Computed properties of AgCuF6 (P312)

The starting structure is a calculated one from the Alexandria database (agm005746507).

Method
r2SCAN: meta-GGA DFT (VASP), gave the structure
PBEsol: plane-wave DFT (VASP), relaxed for itself
PET-MAD-S 1.6: machine-learned potential, relaxed for itself
vdW-DF2: plane-wave DFT (VASP), relaxed for itself

Computing times, on virtual CPUs of a shared Intel Xeon server
Method | k-points | One run
r2SCAN (VASP) | 6×6×6 | not given
r2SCAN (GPAW) | 6×6×6 | 2 min on 6 CPUs
PBEsol (VASP) | 6×6×6 | not given
vdW-DF2 (VASP) | 6×6×6 | not given
LAK (VASP) | 6×6×6 | not given
PET-MAD-S 1.6 | n/a | under 1 s on 1 CPU
PBEsol+DMFT (w2dynamics) | 8×8×8 | not given
One run is the wall time to compute the 8-atom cell from scratch, at fixed geometry with those k-points, plus any analysis of its bands, orbitals and charges, which differs between methods. DMFT's k-points and times are for primitive cells, which can have fewer atoms, and one run covers its bands and all the iterations of its loop.

vdW-DF2 is the second nonlocal van der Waals functional, made for molecules.

Structure
The crystal is trigonal (P312). Its primitive cell in POSCAR format:
AgCuF6
1.0
4.8654 0 0
-2.4327 4.2136 0
0 0 4.6933
F Cu Ag
6 1 1
Direct
0.0261 0.3494 0.2631
0.6506 0.6767 0.2631
0.3233 0.9739 0.2631
0.6506 0.9739 0.7369
0.3233 0.3494 0.7369
0.0261 0.6767 0.7369
0.3333 0.6667 0.5
0 0 0

Cu has 6 F at 1.88 Å; Ag has 6 F at 2.05 Å.

Properties
Formation energy (eV/atom): r2SCAN gives −1.340, PBEsol gives −1.170, PET-MAD-S 1.6 gives −1.330, vdW-DF2 gives −1.377
Volume per atom (Å³): r2SCAN gives 12.03, PBEsol gives 12.00, PET-MAD-S 1.6 gives 12.14, vdW-DF2 gives 13.01
Bulk modulus (GPa): PET-MAD-S 1.6 gives 68

It has no band gap in r2SCAN. Dynamical mean-field theory (PBEsol+DMFT in w2dynamics; U = 9.4 eV and J = 0.98 eV on Cu d; a static U of 12 eV on F p) describes the paramagnet at 600 K. Such results depend on U and J, and some true Mott insulators stay metals. The paramagnet is a semimetal, or has a gap too narrow to survive at this temperature. It has no large unscreened d moment.

Stability
At 0 K, PET-MAD-S 1.6 finds it unstable, with imaginary vibration in a supercell of 64 atoms (down to 50i cm⁻¹).